Crystal record: Ga3AsP2O12 (C2)

Ga3AsP2O12 was built from GaPO4 (P3121) by replacing 33.3% of the P by As in an ordered pattern.

How was it computed?
Our DFT code relaxed the cell in r2SCAN, with our DFT code's soft PAW datasets, plane waves to 500 eV, Gaussian smearing of 0.02 eV. That geometry also served for the hybrid HSE06 (VASP). A copy was also relaxed with PBEsol (our DFT code).

Computing times, on virtual CPUs of a shared Intel Xeon (Granite Rapids) server
Method | k-points | One run
r2SCAN (our DFT code) | 5×5×2 | 3.9 min on 1 CPU
PBEsol (our DFT code) | 5×5×2 | 2.6 min on 1 CPU
SCAN (GPAW) | 5×5×2 | not given
HSE06 (VASP) | 3×3×1 | not given
One run is the wall time to compute the 18-atom cell from scratch, at fixed geometry with those k-points, plus any analysis of its bands, orbitals and charges, which differs between methods.

The formation energy's elemental references include orthorhombic P.

Where are the atoms?
The crystal is monoclinic (C2). Its primitive cell in extended XYZ format, in Å:
18
Lattice="4.9601 -0.0371 0.0042 -2.5122 4.277 -0.0042 0.0095 -0.0055 11.1997" pbc="T T T"
O 0.291 1.735 6.984
O 0.756 3.834 10.753
O -1.148 3.062 3.362
O 2.952 2.566 0.447
O 3.235 0.531 7.837
O 1.367 1.114 4.215
O 1.173 1.322 9.863
O 3.107 0.346 2.534
O 3.007 2.523 6.282
O -1.245 2.858 8.665
O 0.691 3.861 4.918
O 0.568 1.671 1.337
As 1.346 2.332 0
P 3.801 1.902 7.44
P -0.244 4.237 3.76
Ga 1.336 2.304 5.6
Ga 3.819 1.903 1.921
Ga -0.252 4.253 9.279

What does the calculation predict?
Property | r2SCAN | HSE06 | PBEsol
Band gap (eV) | 4.65 | 5.93 | 3.82
Formation energy (eV/atom) | −2.092 | n/a | −1.960
Volume per atom (Å³) | 13.14 | n/a | 13.25
Mean static permittivity | n/a | n/a | 6.1

In r2SCAN the gap is indirect; the valence edge is mainly O p. The machine-learned potential MACE-MPA-0 disagrees on the volume per atom, giving 14.19 Å³.

What is known of its stability?
At 0 K, r2SCAN finds no imaginary vibration at the zone centre.